Relaxed structures: TiMoAl

In TiMoAl, every Al atom was replaced by Si or Cu. Each began in the structure of TiMoAl, and the atoms and the lattice relaxed within its symmetry.

TiMoAl (F-43m), unstable to distortion according to a learned potential, relaxed in PBEsol (VASP):
{"group": "F-43m", "cell": {"a": 6.041}, "sites": [["Al", "4c", 0.25, 0.25, 0.25], ["Mo", "4a", 0, 0, 0], ["Ti", "4d", 0.25, 0.25, 0.75]]}

TiMoAl (F-43m), unstable to distortion according to a learned potential, relaxed in WC (GPAW):
{"group": "F-43m", "cell": {"a": 6.05}, "sites": [["Al", "4c", 0.25, 0.25, 0.25], ["Mo", "4a", 0, 0, 0], ["Ti", "4d", 0.25, 0.25, 0.75]]}

TiMoAl (F-43m), unstable to distortion according to a learned potential, relaxed in LAK (VASP):
{"group": "F-43m", "cell": {"a": 6.169}, "sites": [["Al", "4c", 0.25, 0.25, 0.25], ["Mo", "4a", 0, 0, 0], ["Ti", "4d", 0.25, 0.25, 0.75]]}

TiMoSi (F-43m), unstable to distortion according to a learned potential, relaxed in PBEsol (VASP):
{"group": "F-43m", "cell": {"a": 5.908}, "sites": [["Mo", "4a", 0, 0, 0], ["Si", "4c", 0.25, 0.25, 0.25], ["Ti", "4d", 0.25, 0.25, 0.75]]}

TiMoSi (F-43m), unstable to distortion according to a learned potential, relaxed in WC (GPAW):
{"group": "F-43m", "cell": {"a": 5.918}, "sites": [["Mo", "4a", 0, 0, 0], ["Si", "4c", 0.25, 0.25, 0.25], ["Ti", "4d", 0.25, 0.25, 0.75]]}

TiMoSi (F-43m), unstable to distortion according to a learned potential, relaxed in LAK (VASP):
{"group": "F-43m", "cell": {"a": 6.035}, "sites": [["Mo", "4a", 0, 0, 0], ["Si", "4c", 0.25, 0.25, 0.25], ["Ti", "4d", 0.25, 0.25, 0.75]]}

TiMoCu (F-43m), spin-polarized, unstable to distortion according to a learned potential, relaxed in PBEsol (VASP):
{"group": "F-43m", "cell": {"a": 5.915}, "sites": [["Cu", "4c", 0.25, 0.25, 0.25], ["Mo", "4a", 0, 0, 0], ["Ti", "4d", 0.25, 0.25, 0.75]]}

TiMoCu (F-43m), spin-polarized, unstable to distortion according to a learned potential, relaxed in WC (GPAW):
{"group": "F-43m", "cell": {"a": 5.921}, "sites": [["Cu", "4c", 0.25, 0.25, 0.25], ["Mo", "4a", 0, 0, 0], ["Ti", "4d", 0.25, 0.25, 0.75]]}

TiMoCu (F-43m), spin-polarized, unstable to distortion according to a learned potential, relaxed in LAK (VASP):
{"group": "F-43m", "cell": {"a": 6.103}, "sites": [["Cu", "4c", 0.25, 0.25, 0.25], ["Mo", "4a", 0, 0, 0], ["Ti", "4d", 0.25, 0.25, 0.75]]}

TiMoCu (F-43m), held on the lattice of TiMoAl, spin-polarized, relaxed in r2SCAN (VASP):
{"group": "F-43m", "cell": {"a": 6.09}, "sites": [["Cu", "4c", 0.25, 0.25, 0.25], ["Mo", "4a", 0, 0, 0], ["Ti", "4d", 0.25, 0.25, 0.75]]}

TiMoCu (F-43m), held on the lattice of TiMoAl, spin-polarized, relaxed in PBEsol (VASP):
{"group": "F-43m", "cell": {"a": 6.041}, "sites": [["Cu", "4c", 0.25, 0.25, 0.25], ["Mo", "4a", 0, 0, 0], ["Ti", "4d", 0.25, 0.25, 0.75]]}

TiMoCu (F-43m), held on the lattice of TiMoAl, spin-polarized, relaxed in WC (GPAW):
{"group": "F-43m", "cell": {"a": 6.05}, "sites": [["Cu", "4c", 0.25, 0.25, 0.25], ["Mo", "4a", 0, 0, 0], ["Ti", "4d", 0.25, 0.25, 0.75]]}

TiMoCu (F-43m), held on the lattice of TiMoAl, spin-polarized, relaxed in LAK (VASP):
{"group": "F-43m", "cell": {"a": 6.169}, "sites": [["Cu", "4c", 0.25, 0.25, 0.25], ["Mo", "4a", 0, 0, 0], ["Ti", "4d", 0.25, 0.25, 0.75]]}
